Relaxed structures: Ba2RuAlO6

One point defect at a time was put into Ba2RuAlO6: Al vacancy (site 1 of 2); Ru-on-Al antisite (site 1 of 2); Ba vacancy (site 1 of 2). The perfect cell has 40 atoms. Its lattice was held, and the atoms relaxed.

Ba2RuAlO6 (R-3m), spin-polarized, not the ground state, relaxed in HSE06:
{"group": "R-3m", "cell": {"a": 5.674, "c": 27.904}, "sites": [["Al", "3a", 0, 0, 0], ["Al", "3b", 0, 0, 0.5], ["Ba", "6c", 0, 0, 0.128], ["Ba", "6c", 0, 0, 0.2862], ["O", "18h", 0.0044, 0.5022, 0.706], ["O", "18h", 0.0372, 0.5186, 0.1227], ["Ru", "6c", 0, 0, 0.4088]]}

Ba2RuAlO6 (R-3m), spin-polarized, not the ground state, relaxed in HISS:
{"group": "R-3m", "cell": {"a": 5.653, "c": 27.784}, "sites": [["Al", "3a", 0, 0, 0], ["Al", "3b", 0, 0, 0.5], ["Ba", "6c", 0, 0, 0.1285], ["Ba", "6c", 0, 0, 0.2862], ["O", "18h", 0.0033, 0.5017, 0.7061], ["O", "18h", 0.0383, 0.5191, 0.1227], ["Ru", "6c", 0, 0, 0.4087]]}

A neutral Al vacancy (site 1 of 2) in Ba2RuAlO6 (R-3m), 40-atom cell, spin-polarized, not the ground state, relaxed in r2SCAN:
{"group": "R-3m", "cell": {"a": 5.69, "c": 55.929}, "sites": [["Al", "3b", 0, 0, 0.5], ["Al", "6c", 0, 0, 0.2497], ["Ba", "6c", 0, 0, 0.0646], ["Ba", "6c", 0, 0, 0.1431], ["Ba", "6c", 0, 0, 0.3575], ["Ba", "6c", 0, 0, 0.4361], ["O", "18h", 0.0063, 0.5032, 0.1472], ["O", "18h", 0.0142, 0.5071, 0.3552], ["O", "18h", 0.0348, 0.5174, 0.9376], ["O", "18h", 0.0354, 0.5177, 0.4389], ["Ru", "6c", 0, 0, 0.2042], ["Ru", "6c", 0, 0, 0.296]]}

A neutral Al vacancy (site 1 of 2) in Ba2RuAlO6 (R-3m), 40-atom cell, spin-polarized, not the ground state, relaxed in PBEsol:
{"group": "R-3m", "cell": {"a": 5.648, "c": 55.704}, "sites": [["Al", "3b", 0, 0, 0.5], ["Al", "6c", 0, 0, 0.2498], ["Ba", "6c", 0, 0, 0.0634], ["Ba", "6c", 0, 0, 0.143], ["Ba", "6c", 0, 0, 0.357], ["Ba", "6c", 0, 0, 0.4353], ["O", "18h", 0.0055, 0.5027, 0.1473], ["O", "18h", 0.0119, 0.5059, 0.355], ["O", "18h", 0.0305, 0.5152, 0.9375], ["O", "18h", 0.0325, 0.5162, 0.4391], ["Ru", "6c", 0, 0, 0.2042], ["Ru", "6c", 0, 0, 0.2959]]}

A neutral Ru-on-Al antisite (site 1 of 2) in Ba2RuAlO6 (R-3m), 40-atom cell, spin-polarized, not the ground state, relaxed in r2SCAN:
{"group": "R-3m", "cell": {"a": 5.69, "c": 55.929}, "sites": [["Al", "3b", 0, 0, 0.5], ["Al", "6c", 0, 0, 0.2495], ["Ba", "6c", 0, 0, 0.0653], ["Ba", "6c", 0, 0, 0.1432], ["Ba", "6c", 0, 0, 0.3577], ["Ba", "6c", 0, 0, 0.4362], ["O", "18h", 0.0035, 0.5018, 0.6466], ["O", "18h", 0.0066, 0.5033, 0.1472], ["O", "18h", 0.0339, 0.517, 0.9377], ["O", "18h", 0.0352, 0.5176, 0.4388], ["Ru", "3a", 0, 0, 0], ["Ru", "6c", 0, 0, 0.2041], ["Ru", "6c", 0, 0, 0.2946]]}

A neutral Ru-on-Al antisite (site 1 of 2) in Ba2RuAlO6 (R-3m), 40-atom cell, spin-polarized, not the ground state, relaxed in PBEsol (doubtful):
{"group": "R-3m", "cell": {"a": 5.648, "c": 55.704}, "sites": [["Al", "3b", 0, 0, 0.5], ["Al", "6c", 0, 0, 0.2497], ["Ba", "6c", 0, 0, 0.0662], ["Ba", "6c", 0, 0, 0.1435], ["Ba", "6c", 0, 0, 0.3579], ["Ba", "6c", 0, 0, 0.4372], ["O", "18h", 0.005, 0.5025, 0.6469], ["O", "18h", 0.0075, 0.5037, 0.1471], ["O", "18h", 0.0307, 0.5153, 0.4384], ["O", "18h", 0.0315, 0.5158, 0.9384], ["Ru", "3a", 0, 0, 0], ["Ru", "6c", 0, 0, 0.2044], ["Ru", "6c", 0, 0, 0.295]]}

A neutral Ba vacancy (site 1 of 2) in Ba2RuAlO6 (R-3m), 40-atom cell, spin-polarized, not the ground state, relaxed in r2SCAN:
39
Lattice="-5.6895 0 0 -2.8448 -4.9273 0 2.8448 -1.6424 18.643" pbc="T T T"
Al -2.845 -4.927 0.105
O -2.845 -3.261 1.039
O -4.247 -0.833 1.039
O -1.443 -0.833 1.039
Ba -5.69 -3.285 1.456
Ru -2.845 -1.642 2.133
O -5.69 -5.132 3.387
O -4.09 -2.361 3.387
O -1.6 -2.361 3.387
Al -2.845 -1.642 4.65
Ba -5.69 -3.285 5.434
O -2.845 -3.078 5.919
O -4.088 -0.925 5.919
O -1.601 -0.924 5.919
Ru -2.845 -1.642 7.212
Ba -2.845 -4.927 7.906
O -5.69 -4.907 8.262
O -4.285 -2.474 8.262
O -1.405 -2.474 8.262
Al -5.69 -3.285 9.282
O -4.29 -4.093 10.434
O -1.399 -4.093 10.434
O 0 -1.669 10.434
Ba -2.845 -1.642 10.638
Ru -2.845 -4.927 11.429
O -4.111 -5.659 12.772
O -1.578 -5.659 12.772
O -2.845 -3.464 12.772
Ba 0 -3.285 12.923
Al -2.845 -4.927 14
Ba -2.845 -1.642 15.08
O -4.11 -4.197 15.222
O -1.579 -4.197 15.222
O 0 -1.461 15.222
Ru -2.845 -4.927 16.573
Ba 0 -3.285 17.35
O -4.288 -5.76 17.559
O -1.402 -5.76 17.559
O -2.845 -3.261 17.559

A neutral Ba vacancy (site 1 of 2) in Ba2RuAlO6 (R-3m), 40-atom cell, spin-polarized, not the ground state, relaxed in PBEsol (doubtful):
39
Lattice="-5.6477 0 0 -2.8239 -4.8911 0 2.8239 -1.6304 18.5681" pbc="T T T"
Al -2.824 -4.891 0.084
O -2.824 -3.237 1.036
O -4.215 -0.827 1.036
O -1.432 -0.827 1.036
Ba -5.648 -3.261 1.447
Ru -2.824 -1.63 2.104
O -5.648 -5.076 3.367
O -4.076 -2.353 3.367
O -1.572 -2.353 3.367
Al -2.824 -1.63 4.615
Ba -5.648 -3.261 5.368
O -2.824 -3.073 5.904
O -4.073 -0.909 5.904
O -1.574 -0.909 5.904
Ru -2.824 -1.63 7.176
Ba -2.824 -4.891 7.875
O -5.648 -4.878 8.234
O -4.247 -2.452 8.234
O -1.4 -2.452 8.234
Al -5.648 -3.261 9.252
O -4.258 -4.063 10.389
O -1.39 -4.063 10.389
O 0 -1.656 10.389
Ba -2.824 -1.63 10.599
Ru -2.824 -4.891 11.39
O -4.095 -5.625 12.712
O -1.553 -5.625 12.712
O -2.824 -3.424 12.712
Ba 0 -3.261 12.901
Al -2.824 -4.891 13.954
Ba -2.824 -1.63 15.045
O -4.096 -4.157 15.162
O -1.552 -4.157 15.162
O 0 -1.469 15.162
Ru -2.824 -4.891 16.514
Ba 0 -3.261 17.271
O -4.26 -5.72 17.501
O -1.388 -5.72 17.501
O -2.824 -3.233 17.501
